Relaxed structures: PtCdPb

Films of PtCdPb with (110) faces were cut to different thicknesses. Each has the bulk's composition, and bare surfaces. The in-plane lattice was held at the bulk's, and all atoms relaxed.

The (110) surface of PtCdPb (F-43m), 4.6 Å film, relaxed in PBEsol (VASP):
6
Lattice="6.5095 0 0 0 4.6029 0 0 0 15.3015" pbc="T T F"
Pb 4.811 0 6.392
Cd 1.727 0 6.544
Pt 3.226 2.301 6.718
Pt 6.481 0 8.584
Cd 4.981 2.301 8.758
Pb 1.557 2.301 8.909

The (110) surface of PtCdPb (F-43m), 6.9 Å film, relaxed in PBEsol (VASP):
9
Lattice="6.5095 0 0 0 4.6029 0 0 0 17.6029" pbc="T T F"
Pb 4.899 0 6.365
Cd 1.702 0 6.591
Pt 3.268 2.301 6.628
Pt 6.395 0 8.801
Pb 1.541 2.301 8.801
Cd 4.875 2.301 8.801
Cd 1.702 0 11.012
Pt 3.268 2.301 10.975
Pb 4.899 0 11.237

The (110) surface of PtCdPb (F-43m), 9.2 Å film, relaxed in PBEsol (VASP):
12
Lattice="6.5095 0 0 0 4.6029 0 0 0 19.9044" pbc="T T F"
Pb 4.878 0 6.369
Pt 3.314 2.301 6.65
Cd 1.763 0 6.661
Pt 6.41 0 8.727
Pb 1.564 2.301 8.838
Cd 4.854 2.301 8.861
Cd 1.6 0 11.043
Pb 4.819 0 11.066
Pt 3.156 2.301 11.177
Cd 5.018 2.301 13.244
Pt 0.059 0 13.255
Pb 1.623 2.301 13.535

The (110) surface of PtCdPb (F-43m), 11.5 Å film, relaxed in PBEsol (VASP):
15
Lattice="6.5095 0 0 0 4.6029 0 0 0 22.2059" pbc="T T F"
Pb 4.887 0 6.387
Cd 1.75 0 6.596
Pt 3.324 2.301 6.61
Pt 6.456 0 8.732
Pb 1.586 2.301 8.81
Cd 4.87 2.301 8.848
Cd 1.556 0 11.103
Pb 4.848 0 11.103
Pt 3.18 2.301 11.103
Pb 1.586 2.301 13.395
Cd 4.87 2.301 13.358
Pt 6.456 0 13.474
Cd 1.75 0 15.61
Pt 3.324 2.301 15.596
Pb 4.887 0 15.819
